Relaxed structures: Zr2RuZn3

One point defect at a time was put into Zr2RuZn3: Zn vacancy; Zr-on-Zn antisite; Zr-on-Ru antisite. The perfect cell has 24 atoms. Its lattice was held, and the atoms relaxed.

Zr2RuZn3 (R-3m), relaxed in r2SCAN:
{"group": "R-3m", "cell": {"a": 5.126, "c": 12.874}, "sites": [["Ru", "3a", 0, 0, 0], ["Zn", "9d", 0, 0.5, 0.5], ["Zr", "6c", 0, 0, 0.3735]]}

Zr2RuZn3 (R-3m), relaxed in PBEsol:
{"group": "R-3m", "cell": {"a": 5.086, "c": 12.781}, "sites": [["Ru", "3a", 0, 0, 0], ["Zn", "9d", 0, 0.5, 0.5], ["Zr", "6c", 0, 0, 0.3733]]}

Zr2RuZn3 (R-3m), relaxed in r2SCAN+SOC:
{"group": "R-3m", "cell": {"a": 5.126, "c": 12.873}, "sites": [["Ru", "3a", 0, 0, 0], ["Zn", "9d", 0, 0.5, 0.5], ["Zr", "6c", 0, 0, 0.3735]]}

A neutral Zn vacancy in Zr2RuZn3 (R-3m), 24-atom cell, relaxed in r2SCAN:
{"group": "C2/m", "cell": {"a": 10.426, "b": 10.252, "c": 7.311, "beta": 91.35}, "sites": [["Ru", "4h", 0, 0.24, 0.5], ["Ru", "4i", 0.2443, 0, 0.985], ["Zn", "2b", 0, 0.5, 0], ["Zn", "4f", 0.25, 0.25, 0.5], ["Zn", "8j", 0.1204, 0.3733, 0.2528], ["Zn", "8j", 0.124, 0.1217, 0.2394], ["Zr", "4i", 0.1229, 0.5, 0.6361], ["Zr", "4i", 0.1288, 0, 0.6149], ["Zr", "8j", 0.1276, 0.2409, 0.8728]]}

A neutral Zn vacancy in Zr2RuZn3 (R-3m), 24-atom cell, relaxed in PBEsol:
{"group": "C2/m", "cell": {"a": 10.348, "b": 10.172, "c": 7.255, "beta": 91.38}, "sites": [["Ru", "4h", 0, 0.2421, 0.5], ["Ru", "4i", 0.2425, 0, 0.9843], ["Zn", "2b", 0, 0.5, 0], ["Zn", "4f", 0.25, 0.25, 0.5], ["Zn", "8j", 0.1209, 0.3736, 0.2522], ["Zn", "8j", 0.1224, 0.1218, 0.2392], ["Zr", "4i", 0.1231, 0.5, 0.6338], ["Zr", "4i", 0.1279, 0, 0.6181], ["Zr", "8j", 0.1278, 0.2433, 0.8725]]}

A neutral Zn vacancy in Zr2RuZn3 (R-3m), 24-atom cell, relaxed in r2SCAN+SOC:
{"group": "C2/m", "cell": {"a": 10.425, "b": 10.251, "c": 7.311, "beta": 91.35}, "sites": [["Ru", "4h", 0, 0.2396, 0.5], ["Ru", "4i", 0.2447, 0, 0.9854], ["Zn", "2b", 0, 0.5, 0], ["Zn", "4f", 0.25, 0.25, 0.5], ["Zn", "8j", 0.1203, 0.3733, 0.253], ["Zn", "8j", 0.124, 0.1217, 0.2392], ["Zr", "4i", 0.1231, 0.5, 0.6364], ["Zr", "4i", 0.1289, 0, 0.6144], ["Zr", "8j", 0.1275, 0.2407, 0.8728]]}

A neutral Zr-on-Zn antisite in Zr2RuZn3 (R-3m), 24-atom cell, relaxed in r2SCAN:
{"group": "C2/m", "cell": {"a": 10.426, "b": 10.252, "c": 7.311, "beta": 91.35}, "sites": [["Ru", "4h", 0, 0.2548, 0.5], ["Ru", "4i", 0.2477, 0.5, 0.996], ["Zn", "2b", 0, 0.5, 0], ["Zn", "4f", 0.25, 0.25, 0.5], ["Zn", "8j", 0.1263, 0.3766, 0.2495], ["Zn", "8j", 0.1305, 0.1294, 0.2592], ["Zr", "2a", 0, 0, 0], ["Zr", "4i", 0.1218, 0.5, 0.6279], ["Zr", "4i", 0.1242, 0, 0.6232], ["Zr", "8j", 0.1257, 0.2536, 0.8696]]}

A neutral Zr-on-Zn antisite in Zr2RuZn3 (R-3m), 24-atom cell, relaxed in PBEsol:
{"group": "C2/m", "cell": {"a": 10.348, "b": 10.172, "c": 7.255, "beta": 91.38}, "sites": [["Ru", "4h", 0, 0.2549, 0.5], ["Ru", "4i", 0.2477, 0.5, 0.9956], ["Zn", "2b", 0, 0.5, 0], ["Zn", "4f", 0.25, 0.25, 0.5], ["Zn", "8j", 0.1266, 0.3766, 0.2493], ["Zn", "8j", 0.1307, 0.1291, 0.2593], ["Zr", "2a", 0, 0, 0], ["Zr", "4i", 0.122, 0.5, 0.6274], ["Zr", "4i", 0.1234, 0, 0.6237], ["Zr", "8j", 0.1254, 0.2533, 0.8698]]}

A neutral Zr-on-Zn antisite in Zr2RuZn3 (R-3m), 24-atom cell, relaxed in r2SCAN+SOC:
{"group": "C2/m", "cell": {"a": 10.425, "b": 10.251, "c": 7.311, "beta": 91.35}, "sites": [["Ru", "4h", 0, 0.2547, 0.5], ["Ru", "4i", 0.2476, 0.5, 0.9962], ["Zn", "2b", 0, 0.5, 0], ["Zn", "4f", 0.25, 0.25, 0.5], ["Zn", "8j", 0.1262, 0.3766, 0.2496], ["Zn", "8j", 0.1306, 0.1294, 0.2591], ["Zr", "2a", 0, 0, 0], ["Zr", "4i", 0.1219, 0.5, 0.6282], ["Zr", "4i", 0.1241, 0, 0.6232], ["Zr", "8j", 0.1257, 0.2535, 0.8695]]}

A neutral Zr-on-Ru antisite in Zr2RuZn3 (R-3m), 24-atom cell, relaxed in r2SCAN:
{"group": "R-3m", "cell": {"a": 10.252, "c": 12.874}, "sites": [["Ru", "9e", 0, 0.5, 0], ["Zn", "18g", 0, 0.2498, 0.5], ["Zn", "18h", 0.0852, 0.1703, 0.1704], ["Zr", "3a", 0, 0, 0], ["Zr", "6c", 0, 0, 0.374], ["Zr", "18h", 0.0114, 0.5057, 0.3736]]}

A neutral Zr-on-Ru antisite in Zr2RuZn3 (R-3m), 24-atom cell, relaxed in PBEsol:
{"group": "R-3m", "cell": {"a": 10.172, "c": 12.781}, "sites": [["Ru", "9e", 0, 0.5, 0], ["Zn", "18g", 0, 0.2498, 0.5], ["Zn", "18h", 0.0849, 0.1697, 0.1706], ["Zr", "3a", 0, 0, 0], ["Zr", "6c", 0, 0, 0.3742], ["Zr", "18h", 0.0106, 0.5053, 0.3733]]}

A neutral Zr-on-Ru antisite in Zr2RuZn3 (R-3m), 24-atom cell, relaxed in r2SCAN+SOC:
{"group": "R-3m", "cell": {"a": 10.251, "c": 12.873}, "sites": [["Ru", "9e", 0, 0.5, 0], ["Zn", "18g", 0, 0.2498, 0.5], ["Zn", "18h", 0.0852, 0.1703, 0.1704], ["Zr", "3a", 0, 0, 0], ["Zr", "6c", 0, 0, 0.3741], ["Zr", "18h", 0.0114, 0.5057, 0.3736]]}
